Relaxed structures: SrCu2Sb2

The amount of Bi in SrCu2Sb2 was varied, by putting it in place of one Sb atom (5-fold site) in cells of 20 and 10 atoms. In each cell the atoms and the lattice relaxed.

SrCu2Sb2 (P4/nmm), relaxed in PBEsol (GPAW):
{"group": "P4/nmm", "origin": 2, "cell": {"a": 4.52, "c": 10.658}, "sites": [["Cu", "2a", 0.25, 0.75, 0], ["Cu", "2c", 0.25, 0.25, 0.3666], ["Sb", "2b", 0.25, 0.75, 0.5], ["Sb", "2c", 0.25, 0.25, 0.1283], ["Sr", "2c", 0.25, 0.25, 0.764]]}

SrCu2Sb2 (P4/nmm), relaxed in revPBE (Quantum ESPRESSO):
{"group": "P4/nmm", "origin": 2, "cell": {"a": 4.619, "c": 10.993}, "sites": [["Cu", "2a", 0.25, 0.75, 0], ["Cu", "2c", 0.25, 0.25, 0.3655], ["Sb", "2b", 0.25, 0.75, 0.5], ["Sb", "2c", 0.25, 0.25, 0.129], ["Sr", "2c", 0.25, 0.25, 0.7649]]}

SrCu2Sb2 (P4/nmm), relaxed in vdW-DF-cx (SIESTA):
{"group": "P4/nmm", "origin": 2, "cell": {"a": 4.554, "c": 10.836}, "sites": [["Cu", "2a", 0.25, 0.75, 0], ["Cu", "2c", 0.25, 0.25, 0.364], ["Sb", "2b", 0.25, 0.75, 0.5], ["Sb", "2c", 0.25, 0.25, 0.1291], ["Sr", "2c", 0.25, 0.25, 0.7639]]}

Bi substituting for Sb (5-fold site) in SrCu2Sb2 (P4/nmm), 12.5% Bi, relaxed in PBEsol (GPAW):
{"group": "I4mm", "cell": {"a": 6.412, "c": 21.455}, "sites": [["Bi", "2a", 0, 0, 0.3105], ["Cu", "2a", 0, 0, 0.4341], ["Cu", "2a", 0, 0, 0.9367], ["Cu", "4b", 0, 0.5, 0.0668], ["Cu", "8c", 0.2316, 0.2316, 0.7479], ["Sb", "2a", 0, 0, 0.8192], ["Sb", "4b", 0, 0.5, 0.1855], ["Sb", "8c", 0.2495, 0.2495, 0.5007], ["Sr", "2a", 0, 0, 0.1325], ["Sr", "2a", 0, 0, 0.6278], ["Sr", "4b", 0, 0.5, 0.3699]]}

Bi substituting for Sb (5-fold site) in SrCu2Sb2 (P4/nmm), 12.5% Bi, relaxed in vdW-DF-cx (SIESTA):
{"group": "I4mm", "cell": {"a": 6.468, "c": 21.743}, "sites": [["Bi", "2a", 0, 0, 0.3111], ["Cu", "2a", 0, 0, 0.4329], ["Cu", "2a", 0, 0, 0.9355], ["Cu", "4b", 0, 0.5, 0.0679], ["Cu", "8c", 0.2331, 0.2331, 0.7481], ["Sb", "2a", 0, 0, 0.8193], ["Sb", "4b", 0, 0.5, 0.1852], ["Sb", "8c", 0.2494, 0.2494, 0.5007], ["Sr", "2a", 0, 0, 0.1323], ["Sr", "2a", 0, 0, 0.6279], ["Sr", "4b", 0, 0.5, 0.3698]]}

Bi substituting for Sb (5-fold site) in SrCu2Sb2 (P4/nmm), 25% Bi, relaxed in PBEsol (GPAW):
10
Lattice="4.5557 0 0 0 4.5557 0 0 0 10.7327" pbc="T T T"
Bi 0 2.278 1.398
Sr 2.278 0 2.575
Cu 0 2.278 4.025
Sb 0 0 5.394
Sb 2.278 2.278 5.394
Cu 2.278 0 6.793
Sr 0 2.278 8.173
Sb 2.278 0 9.34
Cu 0 0 10.651
Cu 2.278 2.278 10.651

Bi substituting for Sb (5-fold site) in SrCu2Sb2 (P4/nmm), 25% Bi, relaxed in revPBE (Quantum ESPRESSO):
10
Lattice="4.6605 0 0 0 4.6605 0 0 0 11.0553" pbc="T T T"
Bi 0 2.33 1.447
Sr 2.33 0 2.651
Cu 0 2.33 4.144
Sb 0 0 5.559
Sb 2.33 2.33 5.559
Cu 2.33 0 7.007
Sr 0 2.33 8.421
Sb 2.33 0 9.616
Cu 0 0 10.964
Cu 2.33 2.33 10.964

Bi substituting for Sb (5-fold site) in SrCu2Sb2 (P4/nmm), 25% Bi, relaxed in r2SCAN (GPAW):
10
Lattice="4.6018 0 0 0 4.6018 0 0 0 10.8491" pbc="T T T"
Bi 0 2.301 1.42
Sr 2.301 0 2.605
Cu 0 2.301 4.077
Sb 0 0 5.452
Sb 2.301 2.301 5.452
Cu 2.301 0 6.861
Sr 0 2.301 8.256
Sb 2.301 0 9.436
Cu 0 0 10.767
Cu 2.301 2.301 10.767

Bi substituting for Sb (5-fold site) in SrCu2Sb2 (P4/nmm), 25% Bi, relaxed in vdW-DF-cx (SIESTA):
10
Lattice="4.5945 0 0 0 4.5945 0 0 0 10.8766" pbc="T T T"
Bi 0 2.297 1.428
Sr 2.297 0 2.606
Cu 0 2.297 4.055
Sb 0 0 5.466
Sb 2.297 2.297 5.466
Cu 2.297 0 6.91
Sr 0 2.297 8.276
Sb 2.297 0 9.46
Cu 0 0 10.796
Cu 2.297 2.297 10.796
